Relaxed structures: Nb3Co2NiSi3

A uniaxial stress strained Nb3Co2NiSi3 along [0001]. Positive strain is tensile. Indices refer to the conventional cell of the ordered crystal (P3m1). The atoms and the rest of the lattice relaxed, so that the only stress is the imposed one.

Nb3Co2NiSi3 (P3m1), relaxed in TM (VASP):
{"group": "P3m1", "cell": {"a": 3.841, "c": 10.505}, "sites": [["Co", "1b", "1/3", "2/3", 0.6555], ["Co", "1c", "2/3", "1/3", 0.3284], ["Nb", "1a", 0, 0, 0.2517], ["Nb", "1a", 0, 0, 0.7633], ["Nb", "1c", "2/3", "1/3", 0.5619], ["Ni", "1a", 0, 0, 0.0118], ["Si", "1b", "1/3", "2/3", 0.4082], ["Si", "1b", "1/3", "2/3", 0.9286], ["Si", "1c", "2/3", "1/3", 0.0906]]}

Nb3Co2NiSi3 (P3m1), relaxed in SCAN (VASP):
{"group": "P3m1", "cell": {"a": 3.849, "c": 10.572}, "sites": [["Co", "1b", "1/3", "2/3", 0.654], ["Co", "1c", "2/3", "1/3", 0.3285], ["Nb", "1a", 0, 0, 0.2519], ["Nb", "1a", 0, 0, 0.7627], ["Nb", "1c", "2/3", "1/3", 0.5619], ["Ni", "1a", 0, 0, 0.0127], ["Si", "1b", "1/3", "2/3", 0.4072], ["Si", "1b", "1/3", "2/3", 0.9302], ["Si", "1c", "2/3", "1/3", 0.0908]]}

Nb3Co2NiSi3 (P3m1), -1% uniaxial strain along [0001], relaxed in r2SCAN (VASP):
{"group": "P3m1", "cell": {"a": 3.867, "c": 10.443}, "sites": [["Co", "1b", "1/3", "2/3", 0.6553], ["Co", "1c", "2/3", "1/3", 0.3278], ["Nb", "1a", 0, 0, 0.253], ["Nb", "1a", 0, 0, 0.762], ["Nb", "1c", "2/3", "1/3", 0.5627], ["Ni", "1a", 0, 0, 0.0116], ["Si", "1b", "1/3", "2/3", 0.4081], ["Si", "1b", "1/3", "2/3", 0.9296], ["Si", "1c", "2/3", "1/3", 0.09]]}

Nb3Co2NiSi3 (P3m1), -1% uniaxial strain along [0001], relaxed in PBEsol (VASP):
{"group": "P3m1", "cell": {"a": 3.854, "c": 10.365}, "sites": [["Co", "1b", "1/3", "2/3", 0.6564], ["Co", "1c", "2/3", "1/3", 0.3288], ["Nb", "1a", 0, 0, 0.2531], ["Nb", "1a", 0, 0, 0.7618], ["Nb", "1c", "2/3", "1/3", 0.5634], ["Ni", "1a", 0, 0, 0.0105], ["Si", "1b", "1/3", "2/3", 0.4092], ["Si", "1b", "1/3", "2/3", 0.926], ["Si", "1c", "2/3", "1/3", 0.0908]]}

Nb3Co2NiSi3 (P3m1), +1% uniaxial strain along [0001], relaxed in r2SCAN (VASP):
{"group": "P3m1", "cell": {"a": 3.842, "c": 10.654}, "sites": [["Co", "1b", "1/3", "2/3", 0.6537], ["Co", "1c", "2/3", "1/3", 0.3282], ["Nb", "1a", 0, 0, 0.2519], ["Nb", "1a", 0, 0, 0.7625], ["Nb", "1c", "2/3", "1/3", 0.5616], ["Ni", "1a", 0, 0, 0.013], ["Si", "1b", "1/3", "2/3", 0.4072], ["Si", "1b", "1/3", "2/3", 0.9314], ["Si", "1c", "2/3", "1/3", 0.0905]]}

Nb3Co2NiSi3 (P3m1), +1% uniaxial strain along [0001], relaxed in PBEsol (VASP):
{"group": "P3m1", "cell": {"a": 3.827, "c": 10.575}, "sites": [["Co", "1b", "1/3", "2/3", 0.6548], ["Co", "1c", "2/3", "1/3", 0.329], ["Nb", "1a", 0, 0, 0.2518], ["Nb", "1a", 0, 0, 0.7627], ["Nb", "1c", "2/3", "1/3", 0.5621], ["Ni", "1a", 0, 0, 0.0121], ["Si", "1b", "1/3", "2/3", 0.4082], ["Si", "1b", "1/3", "2/3", 0.9276], ["Si", "1c", "2/3", "1/3", 0.0916]]}

Nb3Co2NiSi3 (P3m1), +2% uniaxial strain along [0001], relaxed in r2SCAN (VASP):
{"group": "P3m1", "cell": {"a": 3.831, "c": 10.759}, "sites": [["Co", "1b", "1/3", "2/3", 0.6531], ["Co", "1c", "2/3", "1/3", 0.3284], ["Nb", "1a", 0, 0, 0.2515], ["Nb", "1a", 0, 0, 0.7626], ["Nb", "1c", "2/3", "1/3", 0.5612], ["Ni", "1a", 0, 0, 0.0136], ["Si", "1b", "1/3", "2/3", 0.4067], ["Si", "1b", "1/3", "2/3", 0.9322], ["Si", "1c", "2/3", "1/3", 0.0907]]}

Nb3Co2NiSi3 (P3m1), +2% uniaxial strain along [0001], relaxed in PBEsol (VASP):
{"group": "P3m1", "cell": {"a": 3.815, "c": 10.679}, "sites": [["Co", "1b", "1/3", "2/3", 0.6542], ["Co", "1c", "2/3", "1/3", 0.3292], ["Nb", "1a", 0, 0, 0.2513], ["Nb", "1a", 0, 0, 0.7629], ["Nb", "1c", "2/3", "1/3", 0.5616], ["Ni", "1a", 0, 0, 0.0128], ["Si", "1b", "1/3", "2/3", 0.4079], ["Si", "1b", "1/3", "2/3", 0.9283], ["Si", "1c", "2/3", "1/3", 0.0918]]}

Nb3Co2NiSi3 (P3m1), +2% uniaxial strain along [0001], relaxed in TM (VASP):
{"group": "P3m1", "cell": {"a": 3.817, "c": 10.712}, "sites": [["Co", "1b", "1/3", "2/3", 0.6544], ["Co", "1c", "2/3", "1/3", 0.3289], ["Nb", "1a", 0, 0, 0.2506], ["Nb", "1a", 0, 0, 0.7637], ["Nb", "1c", "2/3", "1/3", 0.5609], ["Ni", "1a", 0, 0, 0.0129], ["Si", "1b", "1/3", "2/3", 0.4076], ["Si", "1b", "1/3", "2/3", 0.9298], ["Si", "1c", "2/3", "1/3", 0.0912]]}

Nb3Co2NiSi3 (P3m1), +2% uniaxial strain along [0001], relaxed in SCAN (VASP):
{"group": "P3m1", "cell": {"a": 3.825, "c": 10.784}, "sites": [["Co", "1b", "1/3", "2/3", 0.6528], ["Co", "1c", "2/3", "1/3", 0.3288], ["Nb", "1a", 0, 0, 0.251], ["Nb", "1a", 0, 0, 0.7631], ["Nb", "1c", "2/3", "1/3", 0.561], ["Ni", "1a", 0, 0, 0.0138], ["Si", "1b", "1/3", "2/3", 0.4064], ["Si", "1b", "1/3", "2/3", 0.932], ["Si", "1c", "2/3", "1/3", 0.0912]]}

Nb3Co2NiSi3 (P3m1), +2% uniaxial strain along [0001], other dimensions held, relaxed in r2SCAN (VASP):
{"group": "P3m1", "cell": {"a": 3.854, "c": 10.759}, "sites": [["Co", "1b", "1/3", "2/3", 0.6528], ["Co", "1c", "2/3", "1/3", 0.3283], ["Nb", "1a", 0, 0, 0.252], ["Nb", "1a", 0, 0, 0.762], ["Nb", "1c", "2/3", "1/3", 0.5613], ["Ni", "1a", 0, 0, 0.0137], ["Si", "1b", "1/3", "2/3", 0.4066], ["Si", "1b", "1/3", "2/3", 0.9321], ["Si", "1c", "2/3", "1/3", 0.0912]]}

Nb3Co2NiSi3 (P3m1), +2% uniaxial strain along [0001], other dimensions held, relaxed in PBEsol (VASP):
{"group": "P3m1", "cell": {"a": 3.84, "c": 10.679}, "sites": [["Co", "1b", "1/3", "2/3", 0.6539], ["Co", "1c", "2/3", "1/3", 0.3292], ["Nb", "1a", 0, 0, 0.2518], ["Nb", "1a", 0, 0, 0.7623], ["Nb", "1c", "2/3", "1/3", 0.5618], ["Ni", "1a", 0, 0, 0.0128], ["Si", "1b", "1/3", "2/3", 0.4078], ["Si", "1b", "1/3", "2/3", 0.9281], ["Si", "1c", "2/3", "1/3", 0.0923]]}
